Crystal record: Ag6BiPS6 (R3)

Ag6BiPS6 was built from Ag3AsS3 (R3c) by replacing 50% of the As by P in an ordered pattern, then replacing As by Bi.

How was it computed?
Structure relaxed by PBEsol in the program VASP. Also run on that structure: the hybrid HSE06@PBE (GPAW). Relaxed separately: the machine-learned potential PET-OMAD-S.

Computing times, on virtual CPUs of a shared Intel Xeon server
Method | k-points | One run
PBEsol (VASP) | 4×4×4 | not given
rSCAN (VASP) | 4×4×4 | not given
HSE06@PBE (GPAW) | 2×2×2 | 80 s on 4 CPUs
PET-OMAD-S | n/a | under 1 s on 1 CPU
One run is the wall time to compute the 14-atom cell from scratch, at fixed geometry with those k-points, plus any analysis of its bands, orbitals and charges, which differs between methods.

Spin-orbit coupling is left out of the properties listed below, though the crystal holds Bi. The formation energy's elemental references include orthorhombic P and the S8 molecule.

Where are the atoms?
The crystal is trigonal (R3). Its primitive cell in fractional coordinates:
a, b, c = 6.925, 6.925, 6.925 Å; α, β, γ = 104.5°, 104.5°, 104.5°
S 0.6126 0.3078 0.6067
S 0.3078 0.6067 0.6126
S 0.7524 0.0951 0.1198
S 0.6067 0.6126 0.3078
S 0.1198 0.7524 0.0951
S 0.0951 0.1198 0.7524
P 0.3891 0.3891 0.3891
Bi 0.8348 0.8348 0.8348
Ag 0.3449 0.5364 0.9551
Ag 0.88 0.4706 0.1583
Ag 0.5364 0.9551 0.3449
Ag 0.4706 0.1583 0.88
Ag 0.9551 0.3449 0.5364
Ag 0.1583 0.88 0.4706

What does the calculation predict?
Band gap (eV): PBEsol gives 0.98, HSE06@PBE gives 1.87
Formation energy (eV/atom): PBEsol gives −0.122, PET-OMAD-S gives −0.121
Volume per atom (Å³): PBEsol gives 20.95, PET-OMAD-S gives 21.01
Bulk modulus (GPa): PET-OMAD-S gives 39

In PBEsol the gap is indirect; the valence edge is mainly S p and Ag d. Local-orbital PBEsol+D3(BJ) in the program SIESTA disagrees on the band gap, giving 0.34 eV.

What is known of its stability?
At 0 K, PET-OMAD-S finds no imaginary vibration at the zone centre.